Relaxed structures: Ca2Au3InAl4

One point defect at a time was put into Ca2Au3InAl4: In-on-Au antisite (4-fold site); In interstitial; N interstitial. The perfect cell has 30 atoms. Its lattice was held, and the atoms relaxed.

Ca2Au3InAl4 (P-4m2), relaxed in r2SCAN+rVV10:
{"group": "P-4m2", "cell": {"a": 4.344, "c": 10.887}, "sites": [["Al", "1c", 0.5, 0.5, 0.5], ["Al", "1d", 0, 0, 0.5], ["Al", "2g", 0, 0.5, 0.853], ["Au", "1a", 0, 0, 0], ["Au", "2g", 0, 0.5, 0.6266], ["Ca", "2g", 0, 0.5, 0.2563], ["In", "1b", 0.5, 0.5, 0]]}

A neutral In-on-Au antisite (4-fold site) in Ca2Au3InAl4 (P-4m2), 30-atom cell, relaxed in r2SCAN:
{"group": "C222", "cell": {"a": 6.171, "b": 18.514, "c": 10.905}, "sites": [["Al", "2c", 0, 0.5, 0.5], ["Al", "2d", 0, 0, 0.5], ["Al", "4h", 0, 0.1669, 0.5], ["Al", "4h", 0, 0.3332, 0.5], ["Al", "4k", 0.25, 0.25, 0.851], ["Al", "8l", 0.2318, 0.4105, 0.1517], ["Au", "4g", 0, 0.3314, 0], ["Au", "4k", 0.25, 0.25, 0.6254], ["Au", "8l", 0.2494, 0.4165, 0.3757], ["Ca", "4k", 0.25, 0.25, 0.2604], ["Ca", "8l", 0.2426, 0.0826, 0.7391], ["In", "2a", 0, 0, 0], ["In", "2b", 0, 0.5, 0], ["In", "4g", 0, 0.1678, 0]]}

A neutral In-on-Au antisite (4-fold site) in Ca2Au3InAl4 (P-4m2), 30-atom cell, relaxed in PBEsol:
{"group": "C222", "cell": {"a": 6.129, "b": 18.388, "c": 10.885}, "sites": [["Al", "2c", 0, 0.5, 0.5], ["Al", "2d", 0, 0, 0.5], ["Al", "4h", 0, 0.1668, 0.5], ["Al", "4h", 0, 0.3332, 0.5], ["Al", "4k", 0.25, 0.25, 0.8507], ["Al", "8l", 0.2307, 0.4101, 0.1517], ["Au", "4g", 0, 0.331, 0], ["Au", "4k", 0.25, 0.25, 0.6258], ["Au", "8l", 0.2494, 0.4166, 0.3752], ["Ca", "4k", 0.25, 0.25, 0.2605], ["Ca", "8l", 0.2421, 0.0825, 0.7394], ["In", "2a", 0, 0, 0], ["In", "2b", 0, 0.5, 0], ["In", "4g", 0, 0.1677, 0]]}

A neutral In interstitial in Ca2Au3InAl4 (P-4m2), 30-atom cell, relaxed in r2SCAN:
31
Lattice="-4.3639 4.3639 0 -8.7278 -4.3639 0 0 0 10.9052" pbc="T T T"
Au -8.692 -4.293 0.13
Au -8.716 -0.011 0.13
In -6.522 2.212 0.149
In -10.835 -2.183 0.178
In -6.572 -2.121 0.178
In -4.34 0.03 0.409
Al -10.886 0.03 1.697
Al -1.95 0.004 1.855
Al -6.729 0.056 1.855
Ca -8.704 -2.152 2.946
Ca -4.381 -2.106 3.008
Ca -4.298 2.167 3.008
Au -10.886 0.03 4.118
Au -6.505 0.029 4.289
Au -2.175 0.031 4.289
Al -6.55 -2.204 5.53
Al -10.857 -2.099 5.53
Al -12.995 0.043 5.501
Al -8.776 0.017 5.501
Al -6.522 2.212 5.593
Al -4.34 0.03 5.69
Au -8.704 -2.152 6.922
Au -8.76 2.102 6.92
Au -4.283 2.322 6.92
Ca -6.975 -0.022 8.096
Ca -1.704 0.082 8.096
Ca -10.886 0.03 8.222
Au -4.34 0.03 8.546
Al -8.704 -2.152 9.431
Al -8.776 2.05 9.448
Al -4.267 2.374 9.448

A neutral In interstitial in Ca2Au3InAl4 (P-4m2), 30-atom cell, relaxed in PBEsol:
31
Lattice="-4.3341 4.3341 0 -8.6681 -4.3341 0 0 0 10.8854" pbc="T T T"
Au -8.624 -4.257 0.132
Au -8.665 -0.017 0.132
In -6.477 2.197 0.125
In -10.756 -2.177 0.181
In -6.532 -2.097 0.181
In -4.31 0.03 0.427
Al -10.811 0.03 1.694
Al -1.92 -0.01 1.851
Al -6.7 0.07 1.851
Ca -8.644 -2.137 2.943
Ca -4.355 -2.084 3.002
Ca -4.265 2.144 3.002
Au -10.811 0.03 4.108
Au -6.457 0.035 4.274
Au -2.163 0.025 4.274
Al -6.503 -2.184 5.518
Al -10.785 -2.091 5.518
Al -12.913 0.038 5.489
Al -8.71 0.022 5.489
Al -6.477 2.197 5.596
Al -4.31 0.03 5.679
Au -8.644 -2.137 6.907
Au -8.704 2.1 6.917
Au -4.25 2.294 6.917
Ca -6.925 -0.02 8.072
Ca -1.695 0.08 8.072
Ca -10.811 0.03 8.195
Au -4.31 0.03 8.565
Al -8.644 -2.137 9.403
Al -8.729 2.014 9.429
Al -4.225 2.38 9.429

A neutral N interstitial in Ca2Au3InAl4 (P-4m2), 30-atom cell, relaxed in r2SCAN:
31
Lattice="-4.3639 4.3639 0 -8.7278 -4.3639 0 0 0 10.9052" pbc="T T T"
In -6.535 -2.357 0.106
Au 0 0 0.053
In -6.557 2.357 0.106
Al -6.546 0 1.502
Al -10.913 -0.316 1.723
Al -2.178 0.316 1.723
N -2.182 2.182 1.803
Ca -4.364 -2.182 2.788
Ca -8.687 -2.208 2.85
Ca -4.405 2.208 2.85
Au -6.546 0 3.989
Au -2.205 -0.067 4.203
Au -10.887 0.067 4.203
Al -6.512 -2.087 5.489
Al -8.666 0.015 5.464
Al -4.425 -0.015 5.464
Al 0 0 5.486
Al -6.58 2.087 5.489
Al -2.182 2.182 5.532
Au -8.694 -2.176 6.827
Au -4.397 2.176 6.827
Au -4.364 -2.182 6.88
Ca -10.859 0.022 8.054
Ca -2.233 -0.022 8.054
Ca -6.546 0 8.175
Al -8.59 -2.199 9.283
Al -4.364 -2.182 9.348
Al -4.502 2.199 9.283
In -2.182 2.182 10.498
Au -8.737 -0.019 10.879
Au -4.355 0.019 10.879

A neutral N interstitial in Ca2Au3InAl4 (P-4m2), 30-atom cell, relaxed in PBEsol:
31
Lattice="-4.3341 4.3341 0 -8.6681 -4.3341 0 0 0 10.8854" pbc="T T T"
Au 0 0 0.041
In -6.481 -2.331 0.113
In -6.522 2.331 0.113
Al -6.501 0 1.506
Al -10.834 -0.294 1.707
Al -2.168 0.294 1.707
N -2.167 2.167 1.819
Ca -8.633 -2.194 2.838
Ca -4.334 -2.167 2.787
Ca -4.369 2.194 2.838
Au -6.501 0 3.982
Au -2.189 -0.067 4.179
Au -10.813 0.067 4.179
Al -6.472 -2.079 5.48
Al -8.612 0.012 5.454
Al -4.39 -0.012 5.454
Al 0 0 5.473
Al -6.53 2.079 5.48
Al -2.167 2.167 5.513
Au -8.639 -2.163 6.824
Au -4.363 2.163 6.824
Au -4.334 -2.167 6.869
Ca -10.786 0.015 8.045
Ca -2.216 -0.015 8.045
Ca -6.501 0 8.156
Al -8.519 -2.186 9.271
Al -4.334 -2.167 9.328
Al -4.483 2.186 9.271
In -2.167 2.167 10.488
Au -8.677 -0.022 10.862
Au -4.325 0.022 10.862

A neutral N interstitial in Ca2Au3InAl4 (P-4m2), 30-atom cell, relaxed in r2SCAN+rVV10:
31
Lattice="-4.3438 4.3438 0 -8.6875 -4.3438 0 0 0 10.8875" pbc="T T T"
Au 0 0 0.048
In -6.504 -2.34 0.107
In -6.528 2.34 0.107
Al -6.516 0 1.506
Al -10.86 -0.306 1.715
Al -2.171 0.306 1.715
N -2.172 2.172 1.802
Ca -8.645 -2.198 2.844
Ca -4.344 -2.172 2.783
Ca -4.387 2.198 2.844
Au -6.516 0 3.984
Au -2.195 -0.067 4.187
Au -10.837 0.067 4.187
Al -6.482 -2.08 5.481
Al -8.629 0.014 5.456
Al -4.402 -0.014 5.456
Al 0 0 5.475
Al -6.549 2.08 5.481
Al -2.172 2.172 5.519
Au -8.655 -2.167 6.82
Au -4.376 2.167 6.82
Au -4.344 -2.172 6.873
Ca -10.809 0.018 8.044
Ca -2.222 -0.018 8.044
Ca -6.516 0 8.161
Al -8.548 -2.19 9.267
Al -4.344 -2.172 9.333
Al -4.484 2.19 9.267
In -2.172 2.172 10.483
Au -8.696 -0.019 10.865
Au -4.335 0.019 10.865
